Relaxed structures: TlSbO2

Biaxial strain was applied to TlSbO2 in the (001) plane. Positive strain is tensile. Indices refer to the conventional cell of the ordered crystal (P4mm). The atoms and the rest of the lattice relaxed, so that the only stress is the imposed one.

TlSbO2 (P4mm), relaxed in PBEsol+D3(BJ) (GPAW):
{"group": "P4mm", "cell": {"a": 3.747, "c": 4.872}, "sites": [["O", "2c", 0, 0.5, 0.9645], ["Sb", "1b", 0.5, 0.5, 0.7759], ["Tl", "1a", 0, 0, 0.2951]]}

TlSbO2 (P4mm), -0.75% biaxial strain in the (001) plane, relaxed in PBE+D3(BJ) (VASP):
{"group": "P4mm", "cell": {"a": 3.772, "c": 5.209}, "sites": [["O", "2c", 0, 0.5, 0.9633], ["Sb", "1b", 0.5, 0.5, 0.7864], ["Tl", "1a", 0, 0, 0.287]]}

TlSbO2 (P4mm), -0.75% biaxial strain in the (001) plane, relaxed in PBEsol+D3(BJ) (GPAW):
{"group": "P4mm", "cell": {"a": 3.718, "c": 4.913}, "sites": [["O", "2c", 0, 0.5, 0.9649], ["Sb", "1b", 0.5, 0.5, 0.7755], ["Tl", "1a", 0, 0, 0.2947]]}

TlSbO2 (P4mm), -1.5% biaxial strain in the (001) plane, relaxed in PBE+D3(BJ) (VASP):
{"group": "P4mm", "cell": {"a": 3.744, "c": 5.256}, "sites": [["O", "2c", 0, 0.5, 0.9637], ["Sb", "1b", 0.5, 0.5, 0.7862], ["Tl", "1a", 0, 0, 0.2864]]}

TlSbO2 (P4mm), -1.5% biaxial strain in the (001) plane, relaxed in PBEsol+D3(BJ) (GPAW):
{"group": "P4mm", "cell": {"a": 3.69, "c": 4.956}, "sites": [["O", "2c", 0, 0.5, 0.9652], ["Sb", "1b", 0.5, 0.5, 0.7753], ["Tl", "1a", 0, 0, 0.2942]]}

TlSbO2 (P4mm), -2.25% biaxial strain in the (001) plane, relaxed in PBE+D3(BJ) (VASP):
{"group": "P4mm", "cell": {"a": 3.715, "c": 5.306}, "sites": [["O", "2c", 0, 0.5, 0.9641], ["Sb", "1b", 0.5, 0.5, 0.7861], ["Tl", "1a", 0, 0, 0.2857]]}

TlSbO2 (P4mm), -2.25% biaxial strain in the (001) plane, relaxed in PBEsol+D3(BJ) (GPAW):
{"group": "P4mm", "cell": {"a": 3.662, "c": 5.002}, "sites": [["O", "2c", 0, 0.5, 0.9656], ["Sb", "1b", 0.5, 0.5, 0.7752], ["Tl", "1a", 0, 0, 0.2936]]}

TlSbO2 (P4mm), -2.25% biaxial strain in the (001) plane, other dimensions held, relaxed in PBE+D3(BJ) (VASP):
{"group": "P4mm", "cell": {"a": 3.715, "c": 5.164}, "sites": [["O", "2c", 0, 0.5, 0.9638], ["Sb", "1b", 0.5, 0.5, 0.7812], ["Tl", "1a", 0, 0, 0.2913]]}

TlSbO2 (P4mm), -2.25% biaxial strain in the (001) plane, other dimensions held, relaxed in PBEsol+D3(BJ) (GPAW):
{"group": "P4mm", "cell": {"a": 3.662, "c": 4.873}, "sites": [["O", "2c", 0, 0.5, 0.9656], ["Sb", "1b", 0.5, 0.5, 0.7703], ["Tl", "1a", 0, 0, 0.2985]]}
